Relaxed structures: Ga2TeSe

A uniaxial stress strained Ga2TeSe along [11-20]. Positive strain is tensile. The atoms and the rest of the lattice relaxed, so that the only stress is the imposed one.

Ga2TeSe (P3m1), -1.6% uniaxial strain along [11-20], relaxed in PBE+D3(BJ) (GPAW):
{"group": "Cm", "cell": {"a": 6.843, "b": 3.874, "c": 32.53, "beta": 90.0}, "sites": [["Ga", "2a", 0.001, 0, 0.537], ["Ga", "2a", 0.001, 0, 0.4621], ["Ga", "2a", 0.1677, 0.5, 0.7126], ["Ga", "2a", 0.1681, 0.5, 0.7881], ["Ga", "2a", 0.3314, 0, 0.2129], ["Ga", "2a", 0.3324, 0, 0.2881], ["Ga", "2a", 0.4982, 0.5, 0.037], ["Ga", "2a", 0.4995, 0.5, 0.9617], ["Se", "2a", 0.0006, 0, 0.3227], ["Se", "2a", 0.3299, 0, 0.0715], ["Se", "2a", 0.4993, 0.5, 0.6782], ["Se", "2a", 0.4998, 0.5, 0.8226], ["Te", "2a", 0.0006, 0, 0.1712], ["Te", "2a", 0.17, 0.5, 0.5788], ["Te", "2a", 0.1701, 0.5, 0.4204], ["Te", "2a", 0.3304, 0, 0.9201]]}

Ga2TeSe (P3m1), -0.8% uniaxial strain along [11-20], relaxed in PBE+D3(BJ) (GPAW):
{"group": "Cm", "cell": {"a": 6.831, "b": 3.906, "c": 32.47, "beta": 90.0}, "sites": [["Ga", "2a", 0, 0, 0.9616], ["Ga", "2a", 0.0002, 0, 0.5371], ["Ga", "2a", 0.0003, 0, 0.4621], ["Ga", "2a", 0.1671, 0.5, 0.7125], ["Ga", "2a", 0.1674, 0.5, 0.7882], ["Ga", "2a", 0.3324, 0, 0.2129], ["Ga", "2a", 0.3329, 0, 0.2882], ["Ga", "2a", 0.4993, 0.5, 0.037], ["Se", "2a", 0.0003, 0, 0.3227], ["Se", "2a", 0.3318, 0, 0.0714], ["Se", "2a", 0.4996, 0.5, 0.6782], ["Se", "2a", 0.4999, 0.5, 0.8225], ["Te", "2a", 0.0003, 0, 0.1713], ["Te", "2a", 0.1681, 0.5, 0.5788], ["Te", "2a", 0.1682, 0.5, 0.4205], ["Te", "2a", 0.3321, 0, 0.9201]]}

Ga2TeSe (P3m1), +0.8% uniaxial strain along [11-20], relaxed in PBE+D3(BJ) (GPAW):
{"group": "Cm", "cell": {"a": 6.809, "b": 3.969, "c": 32.332, "beta": 90.0}, "sites": [["Ga", "2a", 0.0001, 0, 0.9614], ["Ga", "2a", 0.0002, 0, 0.4618], ["Ga", "2a", 0.0002, 0, 0.5373], ["Ga", "2a", 0.1657, 0.5, 0.2128], ["Ga", "2a", 0.1663, 0.5, 0.2885], ["Ga", "2a", 0.3338, 0, 0.7123], ["Ga", "2a", 0.3341, 0, 0.7883], ["Ga", "2a", 0.4993, 0.5, 0.0372], ["Se", "2a", 0.0004, 0, 0.3227], ["Se", "2a", 0.1652, 0.5, 0.0714], ["Se", "2a", 0.4996, 0.5, 0.6782], ["Se", "2a", 0.4999, 0.5, 0.8224], ["Te", "2a", 0.0003, 0, 0.1714], ["Te", "2a", 0.1655, 0.5, 0.9201], ["Te", "2a", 0.3347, 0, 0.4205], ["Te", "2a", 0.3348, 0, 0.5788]]}

Ga2TeSe (P3m1), +1.6% uniaxial strain along [11-20], relaxed in PBE+D3(BJ) (GPAW):
{"group": "Cm", "cell": {"a": 6.798, "b": 4.0, "c": 32.248, "beta": 90.0}, "sites": [["Ga", "2a", 0.0002, 0, 0.9613], ["Ga", "2a", 0.0004, 0, 0.5374], ["Ga", "2a", 0.0004, 0, 0.4617], ["Ga", "2a", 0.1649, 0.5, 0.2127], ["Ga", "2a", 0.1658, 0.5, 0.2887], ["Ga", "2a", 0.3342, 0, 0.7122], ["Ga", "2a", 0.3347, 0, 0.7885], ["Ga", "2a", 0.4987, 0.5, 0.0373], ["Se", "2a", 0.0006, 0, 0.3227], ["Se", "2a", 0.1638, 0.5, 0.0713], ["Se", "2a", 0.4991, 0.5, 0.6783], ["Se", "2a", 0.4998, 0.5, 0.8224], ["Te", "2a", 0.0007, 0, 0.1715], ["Te", "2a", 0.1643, 0.5, 0.9201], ["Te", "2a", 0.3361, 0, 0.5787], ["Te", "2a", 0.3361, 0, 0.4204]]}

Ga2TeSe (P3m1), +1.6% uniaxial strain along [11-20], other dimensions held, relaxed in PBE+D3(BJ) (GPAW):
{"group": "Cm", "cell": {"a": 6.82, "b": 4.0, "c": 32.402, "beta": 90.0}, "sites": [["Ga", "2a", 0.0001, 0, 0.0386], ["Ga", "2a", 0.0004, 0, 0.4627], ["Ga", "2a", 0.0004, 0, 0.5381], ["Ga", "2a", 0.1652, 0.5, 0.7872], ["Ga", "2a", 0.1661, 0.5, 0.7115], ["Ga", "2a", 0.334, 0, 0.2877], ["Ga", "2a", 0.3344, 0, 0.2117], ["Ga", "2a", 0.4988, 0.5, 0.9629], ["Se", "2a", 0.0006, 0, 0.6776], ["Se", "2a", 0.1642, 0.5, 0.9291], ["Se", "2a", 0.4993, 0.5, 0.3214], ["Se", "2a", 0.4997, 0.5, 0.178], ["Te", "2a", 0.0006, 0, 0.8282], ["Te", "2a", 0.1647, 0.5, 0.0796], ["Te", "2a", 0.3357, 0, 0.4215], ["Te", "2a", 0.3357, 0, 0.5791]]}
